Crystal record: ZnHg4S4Te (I-4)

ZnHg4S4Te was derived from Zn5S4Te (I-4; itself made from ZnS by substitution) by replacing 80% of the Zn by Mg in an ordered pattern, then replacing Mg by Hg.

Method
Structure relaxed by r2SCAN in our DFT code. Relaxed separately: the hybrid HSE06 (our DFT code), PBEsol (our DFT code) and the machine-learned potential MACE-MPA-0.

Computing times, on virtual CPUs of a shared AMD EPYC server
Method | k-points | One run
r2SCAN (our DFT code) | 6×6×6 | 2 min on 1 CPU
PBEsol (our DFT code) | 6×6×6 | 70 s on 1 CPU
rSCAN (VASP) | 6×6×6 | not given
mBEEF (VASP) | 6×6×6 | not given
LC-ωPBE (VASP) | 3×3×3 | not given
HSE06 (our DFT code) | 6×6×6 | 1.8 min on 8 CPUs
HSE06 (VASP) | 4×4×4 | not given
MACE-MPA-0 | n/a | under 1 s on 1 CPU
One run is the wall time to compute the 10-atom cell from scratch, at fixed geometry with those k-points, plus any analysis of its bands, orbitals and charges, which differs between methods. Semilocal runs correct the energies, forces and stresses of LC-ωPBE (VASP) for a coarse k-mesh, and a single run's time leaves them out.

Spin-orbit coupling is left out of the properties listed below, though the crystal holds Hg and Te. The formation energy's elemental references include the S8 molecule.

Properties
Property | r2SCAN | HSE06 | PBEsol | MACE-MPA-0
Band gap (eV) | 0.15 | 0.67 | 0.00 | n/a
Formation energy (eV/atom) | −0.348 | −0.369 | −0.288 | −0.245
Volume per atom (Å³) | 26.11 | 26.18 | 25.46 | 27.17
Bulk modulus (GPa) | n/a | 56 | 58 | 42
Harmonic-mean electron mass (m_e) | n/a | 0.064 | n/a | n/a
Harmonic-mean hole mass (m_e) | n/a | 0.16 | n/a | n/a
Shear modulus (GPa) | n/a | 19 | 17 | 14
Debye temperature from elasticity (K) | n/a | 186 | 175 | 159

The r2SCAN gap is so narrow that the bands may be crossed or inverted. LC-ωPBE typically makes a semiconductor's gap 4.5 eV too wide. The hybrid LC-ωPBE in the program VASP disagrees on the band gap, giving 5.35 eV.

Stability
At 0 K, r2SCAN finds no imaginary vibration at the zone centre.

Structure
Tetragonal, I-4 (No. 82), with a = 9.371 Å, c = 5.947 Å
S 8g (0.408, 0.319, 0.266)
Hg 8g (0.610, 0.213, 0.031)
Zn 2a (0, 0, 0)
Te 2c (0, 1/2, 1/4)

Zn has 4 S at 2.36 Å; Hg has 3 S at 2.56 to 2.62 and 1 Te at 2.80 Å.